Relaxed structures: Mo4S3Te5

In Mo4S3Te5, one S atom in 6 (site 3 of 3) was replaced by Cl or Se. All runs used one cell of 24 atoms, in which the atoms and the lattice relaxed.

Cl substituting for S (site 3 of 3) in Mo4S3Te5 (Cm), 1 in 6, spin-polarized, relaxed in r2SCAN+rVV10:
24
Lattice="1.2801 3.4196 -5.7558 -1.2801 3.42 5.756 12.9043 -1.7099 5.5621" pbc="T T T"
Te 2.499 3.414 -3.422
Mo 3.767 3.317 -0.988
S 2.054 1.711 -0.558
S 2.168 5.13 -0.553
S 9.097 3.42 -0.328
S 5.135 1.711 0.154
Mo 10.318 1.708 0.882
Mo 3.2 1.709 1.555
Mo 3.192 5.13 1.613
Te 1.219 3.425 2.334
Te 8.08 1.709 2.438
Te 8.084 5.13 2.439
Te 4.676 0.001 3.1
Te 4.674 3.418 3.1
Te 11.635 1.71 3.248
Mo 9.635 0 3.865
Mo 9.633 3.419 3.866
Mo 2.486 3.525 4.769
S 7.815 3.419 5.428
Cl 3.896 1.71 5.874
Te 11.095 -0.001 6.145
Te 11.097 3.42 6.144
Mo 9.04 1.711 6.637
Te 10.355 1.709 9.004

Cl substituting for S (site 3 of 3) in Mo4S3Te5 (Cm), 1 in 6, spin-polarized, relaxed in rVV10:
24
Lattice="1.3092 3.468 -5.8444 -1.3091 3.4679 5.8443 12.9129 -1.7339 5.5845" pbc="T T T"
Te 2.499 3.462 -3.478
Mo 3.777 3.37 -0.997
S 2.043 1.734 -0.573
S 2.15 5.202 -0.563
S 9.105 3.469 -0.395
S 5.164 1.733 0.152
Mo 10.339 1.733 0.831
Mo 3.202 1.734 1.569
Mo 3.195 5.202 1.623
Te 8.061 1.734 2.408
Te 1.19 3.474 2.366
Te 8.067 5.203 2.411
Te 4.697 0.001 3.152
Te 11.674 1.735 3.24
Te 4.697 3.467 3.152
Mo 9.638 0.002 3.867
Mo 9.636 3.467 3.867
Mo 2.468 3.565 4.847
S 7.793 3.468 5.449
Cl 3.913 1.733 5.966
Te 11.126 0 6.18
Te 11.128 3.469 6.179
Mo 9.033 1.735 6.675
Te 10.365 1.733 9.085

Se substituting for S (site 3 of 3) in Mo4S3Te5 (Cm), 1 in 6, relaxed in r2SCAN+rVV10:
24
Lattice="1.2682 3.4062 -5.7487 -1.2695 3.4063 5.7485 13.0182 -1.7057 5.6069" pbc="T T T"
Te 2.481 3.407 -3.432
Mo 3.795 3.383 -1.044
S 2.114 1.702 -0.512
S 2.159 5.108 -0.507
S 9.172 3.405 -0.285
S 5.092 1.703 0.133
Mo 10.4 1.701 0.924
Mo 3.216 1.703 1.632
Mo 3.212 5.109 1.654
Te 1.212 3.404 2.317
Te 8.16 1.701 2.474
Te 8.164 5.107 2.485
Te 4.741 0 3.108
Te 4.741 3.405 3.107
Te 11.726 1.702 3.283
Mo 9.722 0.001 3.903
Mo 9.722 3.401 3.903
Mo 2.526 3.429 4.705
S 7.903 3.403 5.464
Se 3.982 1.703 5.909
Te 11.189 -0.001 6.177
Te 11.189 3.404 6.176
Mo 9.13 1.701 6.674
Te 10.455 1.701 9.034

Se substituting for S (site 3 of 3) in Mo4S3Te5 (Cm), 1 in 6, relaxed in rVV10:
24
Lattice="1.2952 3.46 -5.8314 -1.2955 3.46 5.8314 13.0198 -1.7306 5.628" pbc="T T T"
Te 2.475 3.461 -3.485
Mo 3.804 3.434 -1.057
S 2.099 1.73 -0.522
S 2.149 5.19 -0.517
S 9.173 3.461 -0.349
S 5.119 1.73 0.134
Mo 10.415 1.729 0.875
Mo 3.217 1.73 1.651
Mo 3.213 5.19 1.674
Te 1.18 3.458 2.346
Te 8.134 1.729 2.444
Te 8.142 5.19 2.459
Te 4.763 0 3.157
Te 4.763 3.46 3.157
Te 11.761 1.73 3.275
Mo 9.72 0.004 3.902
Mo 9.72 3.456 3.902
Mo 2.508 3.486 4.775
S 7.878 3.458 5.483
Se 3.993 1.73 5.993
Te 11.214 0.001 6.209
Te 11.215 3.459 6.209
Mo 9.118 1.73 6.709
Te 10.461 1.73 9.11
